Relaxed structures: In2GeSTe2

In In2GeSTe2, a fraction x of the Ge atoms was replaced by Si. Every composition used one cell of 12 atoms with 2 of these sites, and the atoms and the lattice relaxed.

In2GeSTe2 (Fmm2), relaxed in PBEsol:
{"group": "Fmm2", "cell": {"a": 5.924, "b": 5.93, "c": 17.575}, "sites": [["Ge", "4a", 0, 0, 0.984], ["In", "4a", 0, 0, 0.3338], ["In", "4a", 0, 0, 0.6829], ["S", "4a", 0, 0, 0.8377], ["Te", "4a", 0, 0, 0.1609], ["Te", "4a", 0, 0, 0.5007]]}

In2GeSTe2 (Fmm2), relaxed in r2SCAN:
{"group": "Fmm2", "cell": {"a": 6.007, "b": 6.011, "c": 17.817}, "sites": [["Ge", "4a", 0, 0, 0.9806], ["In", "4a", 0, 0, 0.3346], ["In", "4a", 0, 0, 0.6799], ["S", "4a", 0, 0, 0.8398], ["Te", "4a", 0, 0, 0.1659], ["Te", "4a", 0, 0, 0.4992]]}

In2GeSTe2 (Fmm2), relaxed in HSE06:
{"group": "Fmm2", "cell": {"a": 5.999, "b": 6.003, "c": 17.734}, "sites": [["Ge", "4a", 0, 0, 0.9813], ["In", "4a", 0, 0, 0.3343], ["In", "4a", 0, 0, 0.6809], ["S", "4a", 0, 0, 0.8393], ["Te", "4a", 0, 0, 0.1647], ["Te", "4a", 0, 0, 0.4994]]}

In4SiGeS2Te4 (Amm2), relaxed in PBEsol:
{"group": "Amm2", "cell": {"a": 5.901, "b": 5.904, "c": 17.525}, "sites": [["Ge", "2b", 0.5, 0, 0.4849], ["In", "2a", 0, 0, 0.333], ["In", "2a", 0, 0, 0.6807], ["In", "2b", 0.5, 0, 0.1821], ["In", "2b", 0.5, 0, 0.8341], ["S", "2a", 0, 0, 0.8472], ["S", "2b", 0.5, 0, 0.3369], ["Si", "2a", 0, 0, 0.9796], ["Te", "2a", 0, 0, 0.1603], ["Te", "2a", 0, 0, 0.4997], ["Te", "2b", 0.5, 0, 0.001], ["Te", "2b", 0.5, 0, 0.6605]]}

In2SiSTe2 (Fmm2), relaxed in PBEsol (doubtful):
{"group": "Fmm2", "cell": {"a": 5.724, "b": 5.871, "c": 19.309}, "sites": [["In", "4a", 0, 0, 0.3388], ["In", "4a", 0, 0, 0.6478], ["S", "4a", 0, 0, 0.8627], ["Si", "4a", 0, 0, 0.9769], ["Te", "4a", 0, 0, 0.1766], ["Te", "4a", 0, 0, 0.4973]]}
